Computed properties of LaScCu2Ni2 (P-3m1)

LaScCu2Ni2 was derived from LaScCu4 (P6/mmm) by replacing 50% of the Cu by Ni in an ordered pattern.

Method
Structure relaxed by r2SCAN in the program VASP. Also run on that structure: the hybrid HSE06 (VASP). Relaxed separately: PBEsol (VASP) and the machine-learned potential PET-OMat-S.

Computing times, on virtual CPUs of a shared Intel Xeon server
Method | k-points | One run
r2SCAN (VASP) | 10×10×6 | not given
r2SCAN (GPAW) | 10×10×6 | 3.8 min on 8 CPUs
PBEsol (VASP) | 10×10×6 | not given
TPSS (VASP) | 10×10×6 | not given
HSE06 (VASP) | 8×8×6 | not given
PET-OMat-S | n/a | under 1 s on 1 CPU
One run is the wall time to compute the 6-atom cell from scratch, at fixed geometry with those k-points, plus any analysis of its bands, orbitals and charges, which differs between methods. HSE06 (VASP) takes its exact exchange from every second k-point along each axis.

The properties listed below are for a state with no moment on Ni. HSE06 tends to make a metal's bands too wide and its moments too large, so a GGA is often nearer to measurement. The density of states is a broadened average over interpolated bands, and can be 20% or more from the value at the Fermi level itself.

Properties
Property | Method and value
Formation energy (eV/atom) | r2SCAN gives −0.263, PBEsol gives −0.258, PET-OMat-S gives −0.288
Volume per atom (Å³) | r2SCAN gives 17.39, PBEsol gives 16.87, PET-OMat-S gives 17.50
Bulk modulus (GPa) | PET-OMat-S gives 85
Density of states within 0.4 eV of E_F (states/eV per atom) | r2SCAN gives 0.62, HSE06 gives 0.42, PBEsol gives 0.66

It has no band gap in r2SCAN. It has none in HSE06 either.

Stability
At 0 K, PET-OMat-S finds no imaginary vibration in a supercell of 48 atoms. Its r2SCAN energy of mixing from LaScCu4 and LaScNi4 in the P6/mmm structure is −4 meV/atom.

Structure
The crystal is trigonal (P-3m1). Its primitive cell in POSCAR format:
LaScCu2Ni2
1.0
4.1516 0 0
-2.0758 3.5954 0
0 0 6.99
Sc Ni Cu La
1 2 2 1
Direct
0 0 0.5
0.3333 0.6667 0.3052
0.6667 0.3333 0.6948
0.6667 0.3333 0.3032
0.3333 0.6667 0.6968
0 0 0